Relaxed structures: TiSiC2

The amount of Sb in TiSiC2 was varied, by putting it in place of one Si atom in cells of 32 and 16 atoms. In each cell the atoms and the lattice relaxed.

Sb substituting for Si in TiSiC2 (P63mc), 12.5% Sb, relaxed in PBE (VASP):
{"group": "P3m1", "cell": {"a": 6.518, "c": 10.586}, "sites": [["C", "1a", 0, 0, 0.2632], ["C", "1b", "1/3", "2/3", 0.7396], ["C", "1c", "2/3", "1/3", 0.013], ["C", "1c", "2/3", "1/3", 0.5082], ["C", "3d", 0.0023, 0.5012, 0.2425], ["C", "3d", 0.1668, 0.3336, 0.515], ["C", "3d", 0.1798, 0.3596, 0.0023], ["C", "3d", 0.3372, 0.1686, 0.7421], ["Sb", "1a", 0, 0, 0.0608], ["Si", "1b", "1/3", "2/3", 0.5625], ["Si", "3d", 0.0016, 0.5008, 0.0638], ["Si", "3d", 0.3353, 0.1677, 0.5632], ["Ti", "1c", "2/3", "1/3", 0.3056], ["Ti", "1c", "2/3", "1/3", 0.8088], ["Ti", "3d", 0.1679, 0.3358, 0.7991], ["Ti", "3d", 0.1701, 0.3401, 0.3154]]}

Sb substituting for Si in TiSiC2 (P63mc), 25% Sb, relaxed in PBE (VASP):
16
Lattice="1.6414 -2.843 0 -3.2829 0 0 0 0 -21.5864" pbc="T T T"
C 0 0 -21.309
Ti 0 0 -19.165
C -1.641 -0.948 -18.523
Si -1.641 -0.948 -16.641
C 0 0 -16.113
Ti 0 0 -14.004
C 0 -1.895 -13.366
Si 0 -1.895 -11.489
C 0 0 -10.953
Ti 0 0 -8.848
C -1.641 -0.948 -8.206
Si -1.641 -0.948 -6.326
C 0 0 -5.785
Ti 0 0 -3.674
C 0 -1.895 -2.939
Sb 0 -1.895 -0.705
